Relaxed structures: WMoO6

Biaxial strain was applied to WMoO6 in the (001) plane. Positive strain is tensile. The atoms and the rest of the lattice relaxed, so that the only stress is the imposed one.

WMoO6 (P4mm), -1.2% biaxial strain in the (001) plane, relaxed in PBE (VASP):
{"group": "P4mm", "cell": {"a": 5.267, "c": 4.142}, "sites": [["Mo", "1a", 0, 0, 0.0868], ["O", "1a", 0, 0, 0.4995], ["O", "1b", 0.5, 0.5, 0.4949], ["O", "4d", 0.2491, 0.2491, 0.0002], ["W", "1b", 0.5, 0.5, 0.918]]}

WMoO6 (P4mm), +1.2% biaxial strain in the (001) plane, relaxed in PBE (VASP):
{"group": "P4mm", "cell": {"a": 5.395, "c": 4.011}, "sites": [["Mo", "1a", 0, 0, 0.0687], ["O", "1a", 0, 0, 0.4973], ["O", "1b", 0.5, 0.5, 0.4965], ["O", "4d", 0.2493, 0.2493, 0.9999], ["W", "1b", 0.5, 0.5, 0.9378]]}

WMoO6 (P4mm), +2.4% biaxial strain in the (001) plane, relaxed in PBE (VASP):
{"group": "P4mm", "cell": {"a": 5.459, "c": 3.97}, "sites": [["Mo", "1a", 0, 0, 0.0612], ["O", "1a", 0, 0, 0.4953], ["O", "1b", 0.5, 0.5, 0.4981], ["O", "4d", 0.2495, 0.2495, 0.9998], ["W", "1b", 0.5, 0.5, 0.9461]]}

WMoO6 (P4mm), +2.4% biaxial strain in the (001) plane, other dimensions held, relaxed in PBE (VASP):
{"group": "P4mm", "cell": {"a": 5.459, "c": 4.066}, "sites": [["Mo", "1a", 0, 0, 0.0658], ["O", "1a", 0, 0, 0.4879], ["O", "1b", 0.5, 0.5, 0.5056], ["O", "4d", 0.2496, 0.2496, 0.0002], ["W", "1b", 0.5, 0.5, 0.9399]]}
